Relaxed structures: NiCu8Sn3

In NiCu8Sn3, every Sn atom was replaced by Al, Sb or Pt. Each began in the structure of NiCu8Sn3, and the atoms and the lattice relaxed within its symmetry.

NiCu8Al3 (I-4m2), held on the lattice of NiCu8Sn3, relaxed in PBEsol (VASP):
{"group": "I-4m2", "cell": {"a": 4.249, "c": 18.209}, "sites": [["Al", "2a", 0, 0, 0], ["Al", "4e", 0, 0, 0.3283], ["Cu", "2b", 0, 0, 0.5], ["Cu", "2d", 0, 0.5, 0.75], ["Cu", "4e", 0, 0, 0.1678], ["Cu", "4f", 0, 0.5, 0.0871], ["Cu", "4f", 0, 0.5, 0.584], ["Ni", "2c", 0, 0.5, 0.25]]}
